Relaxed structures: Hf2Nb2WC5

Biaxial strain was applied to Hf2Nb2WC5 in the (0001) plane. Positive strain is tensile. The atoms and the rest of the lattice relaxed, so that the only stress is the imposed one.

Hf2Nb2WC5 (R3m), relaxed in PBEsol:
{"group": "R3m", "cell": {"a": 3.173, "c": 38.809}, "sites": [["C", "3a", 0, 0, 0.1992], ["C", "3a", 0, 0, 0.4008], ["C", "3a", 0, 0, 0.5984], ["C", "3a", 0, 0, 0.8039], ["C", "3a", 0, 0, 0.9977], ["Hf", "3a", 0, 0, 0.1019], ["Hf", "3a", 0, 0, 0.6992], ["Nb", "3a", 0, 0, 0.2981], ["Nb", "3a", 0, 0, 0.8994], ["W", "3a", 0, 0, 0.5015]]}

Hf2Nb2WC5 (R3m), relaxed in HSE06:
{"group": "R3m", "cell": {"a": 3.182, "c": 38.895}, "sites": [["C", "3a", 0, 0, 0.0026], ["C", "3a", 0, 0, 0.1959], ["C", "3a", 0, 0, 0.4017], ["C", "3a", 0, 0, 0.5992], ["C", "3a", 0, 0, 0.8006], ["Hf", "3a", 0, 0, 0.301], ["Hf", "3a", 0, 0, 0.8979], ["Nb", "3a", 0, 0, 0.1008], ["Nb", "3a", 0, 0, 0.7021], ["W", "3a", 0, 0, 0.4982]]}

Hf2Nb2WC5 (R3m), relaxed in HSE12s:
{"group": "R3m", "cell": {"a": 3.178, "c": 38.848}, "sites": [["C", "3a", 0, 0, 0.0027], ["C", "3a", 0, 0, 0.1957], ["C", "3a", 0, 0, 0.4018], ["C", "3a", 0, 0, 0.5992], ["C", "3a", 0, 0, 0.8005], ["Hf", "3a", 0, 0, 0.301], ["Hf", "3a", 0, 0, 0.8979], ["Nb", "3a", 0, 0, 0.1009], ["Nb", "3a", 0, 0, 0.7021], ["W", "3a", 0, 0, 0.4981]]}

Hf2Nb2WC5 (R3m), -0.8% biaxial strain in the (0001) plane, relaxed in r2SCAN:
{"group": "R3m", "cell": {"a": 3.169, "c": 39.237}, "sites": [["C", "3a", 0, 0, 0.0021], ["C", "3a", 0, 0, 0.1962], ["C", "3a", 0, 0, 0.4016], ["C", "3a", 0, 0, 0.5992], ["C", "3a", 0, 0, 0.8009], ["Hf", "3a", 0, 0, 0.3007], ["Hf", "3a", 0, 0, 0.8981], ["Nb", "3a", 0, 0, 0.1006], ["Nb", "3a", 0, 0, 0.7019], ["W", "3a", 0, 0, 0.4987]]}

Hf2Nb2WC5 (R3m), -0.8% biaxial strain in the (0001) plane, relaxed in PBEsol:
{"group": "R3m", "cell": {"a": 3.147, "c": 39.018}, "sites": [["C", "3a", 0, 0, 0.0023], ["C", "3a", 0, 0, 0.1962], ["C", "3a", 0, 0, 0.4015], ["C", "3a", 0, 0, 0.5993], ["C", "3a", 0, 0, 0.8008], ["Hf", "3a", 0, 0, 0.3008], ["Hf", "3a", 0, 0, 0.8981], ["Nb", "3a", 0, 0, 0.1006], ["Nb", "3a", 0, 0, 0.7019], ["W", "3a", 0, 0, 0.4986]]}

Hf2Nb2WC5 (R3m), -0.8% biaxial strain in the (0001) plane, relaxed in HSE06:
{"group": "R3m", "cell": {"a": 3.157, "c": 39.098}, "sites": [["C", "3a", 0, 0, 0.1995], ["C", "3a", 0, 0, 0.4008], ["C", "3a", 0, 0, 0.5983], ["C", "3a", 0, 0, 0.804], ["C", "3a", 0, 0, 0.9974], ["Hf", "3a", 0, 0, 0.102], ["Hf", "3a", 0, 0, 0.6991], ["Nb", "3a", 0, 0, 0.2979], ["Nb", "3a", 0, 0, 0.8994], ["W", "3a", 0, 0, 0.5016]]}

Hf2Nb2WC5 (R3m), +0.8% biaxial strain in the (0001) plane, relaxed in r2SCAN:
{"group": "R3m", "cell": {"a": 3.22, "c": 38.855}, "sites": [["C", "3a", 0, 0, 0.1991], ["C", "3a", 0, 0, 0.4009], ["C", "3a", 0, 0, 0.5983], ["C", "3a", 0, 0, 0.8039], ["C", "3a", 0, 0, 0.9978], ["Hf", "3a", 0, 0, 0.102], ["Hf", "3a", 0, 0, 0.6992], ["Nb", "3a", 0, 0, 0.2981], ["Nb", "3a", 0, 0, 0.8993], ["W", "3a", 0, 0, 0.5015]]}

Hf2Nb2WC5 (R3m), +0.8% biaxial strain in the (0001) plane, relaxed in PBEsol:
{"group": "R3m", "cell": {"a": 3.198, "c": 38.606}, "sites": [["C", "3a", 0, 0, 0.1992], ["C", "3a", 0, 0, 0.4008], ["C", "3a", 0, 0, 0.5984], ["C", "3a", 0, 0, 0.8039], ["C", "3a", 0, 0, 0.9977], ["Hf", "3a", 0, 0, 0.102], ["Hf", "3a", 0, 0, 0.6991], ["Nb", "3a", 0, 0, 0.2981], ["Nb", "3a", 0, 0, 0.8993], ["W", "3a", 0, 0, 0.5015]]}

Hf2Nb2WC5 (R3m), +0.8% biaxial strain in the (0001) plane, relaxed in HSE06:
{"group": "R3m", "cell": {"a": 3.208, "c": 38.711}, "sites": [["C", "3a", 0, 0, 0.0026], ["C", "3a", 0, 0, 0.1958], ["C", "3a", 0, 0, 0.4018], ["C", "3a", 0, 0, 0.5992], ["C", "3a", 0, 0, 0.8006], ["Hf", "3a", 0, 0, 0.301], ["Hf", "3a", 0, 0, 0.8979], ["Nb", "3a", 0, 0, 0.1008], ["Nb", "3a", 0, 0, 0.7021], ["W", "3a", 0, 0, 0.4982]]}

Hf2Nb2WC5 (R3m), +1.6% biaxial strain in the (0001) plane, relaxed in r2SCAN:
{"group": "R3m", "cell": {"a": 3.245, "c": 38.666}, "sites": [["C", "3a", 0, 0, 0.1991], ["C", "3a", 0, 0, 0.4009], ["C", "3a", 0, 0, 0.5982], ["C", "3a", 0, 0, 0.8039], ["C", "3a", 0, 0, 0.9978], ["Hf", "3a", 0, 0, 0.1021], ["Hf", "3a", 0, 0, 0.6991], ["Nb", "3a", 0, 0, 0.298], ["Nb", "3a", 0, 0, 0.8992], ["W", "3a", 0, 0, 0.5016]]}

Hf2Nb2WC5 (R3m), +1.6% biaxial strain in the (0001) plane, relaxed in PBEsol:
{"group": "R3m", "cell": {"a": 3.224, "c": 38.401}, "sites": [["C", "3a", 0, 0, 0.1992], ["C", "3a", 0, 0, 0.4008], ["C", "3a", 0, 0, 0.5983], ["C", "3a", 0, 0, 0.804], ["C", "3a", 0, 0, 0.9977], ["Hf", "3a", 0, 0, 0.102], ["Hf", "3a", 0, 0, 0.6991], ["Nb", "3a", 0, 0, 0.298], ["Nb", "3a", 0, 0, 0.8992], ["W", "3a", 0, 0, 0.5016]]}

Hf2Nb2WC5 (R3m), +1.6% biaxial strain in the (0001) plane, relaxed in HSE06:
{"group": "R3m", "cell": {"a": 3.233, "c": 38.537}, "sites": [["C", "3a", 0, 0, 0.0026], ["C", "3a", 0, 0, 0.1958], ["C", "3a", 0, 0, 0.4018], ["C", "3a", 0, 0, 0.5991], ["C", "3a", 0, 0, 0.8006], ["Hf", "3a", 0, 0, 0.301], ["Hf", "3a", 0, 0, 0.8978], ["Nb", "3a", 0, 0, 0.1008], ["Nb", "3a", 0, 0, 0.7022], ["W", "3a", 0, 0, 0.4982]]}

Hf2Nb2WC5 (R3m), +1.6% biaxial strain in the (0001) plane, relaxed in HSE12s:
{"group": "R3m", "cell": {"a": 3.229, "c": 38.496}, "sites": [["C", "3a", 0, 0, 0.1995], ["C", "3a", 0, 0, 0.4009], ["C", "3a", 0, 0, 0.5981], ["C", "3a", 0, 0, 0.8044], ["C", "3a", 0, 0, 0.9972], ["Hf", "3a", 0, 0, 0.1022], ["Hf", "3a", 0, 0, 0.6989], ["Nb", "3a", 0, 0, 0.2978], ["Nb", "3a", 0, 0, 0.8991], ["W", "3a", 0, 0, 0.5019]]}

Hf2Nb2WC5 (R3m), +1.6% biaxial strain in the (0001) plane, other dimensions held, relaxed in r2SCAN:
{"group": "R3m", "cell": {"a": 3.245, "c": 39.044}, "sites": [["C", "3a", 0, 0, 0.1991], ["C", "3a", 0, 0, 0.4009], ["C", "3a", 0, 0, 0.5982], ["C", "3a", 0, 0, 0.804], ["C", "3a", 0, 0, 0.9978], ["Hf", "3a", 0, 0, 0.102], ["Hf", "3a", 0, 0, 0.6992], ["Nb", "3a", 0, 0, 0.298], ["Nb", "3a", 0, 0, 0.8993], ["W", "3a", 0, 0, 0.5015]]}

Hf2Nb2WC5 (R3m), +1.6% biaxial strain in the (0001) plane, other dimensions held, relaxed in PBEsol:
{"group": "R3m", "cell": {"a": 3.224, "c": 38.809}, "sites": [["C", "3a", 0, 0, 0.1992], ["C", "3a", 0, 0, 0.4008], ["C", "3a", 0, 0, 0.5983], ["C", "3a", 0, 0, 0.804], ["C", "3a", 0, 0, 0.9977], ["Hf", "3a", 0, 0, 0.102], ["Hf", "3a", 0, 0, 0.6991], ["Nb", "3a", 0, 0, 0.298], ["Nb", "3a", 0, 0, 0.8993], ["W", "3a", 0, 0, 0.5016]]}

Hf2Nb2WC5 (R3m), +1.6% biaxial strain in the (0001) plane, other dimensions held, relaxed in HSE06:
{"group": "R3m", "cell": {"a": 3.233, "c": 38.894}, "sites": [["C", "3a", 0, 0, 0.0027], ["C", "3a", 0, 0, 0.1957], ["C", "3a", 0, 0, 0.4018], ["C", "3a", 0, 0, 0.5991], ["C", "3a", 0, 0, 0.8006], ["Hf", "3a", 0, 0, 0.301], ["Hf", "3a", 0, 0, 0.8978], ["Nb", "3a", 0, 0, 0.1008], ["Nb", "3a", 0, 0, 0.7022], ["W", "3a", 0, 0, 0.4982]]}
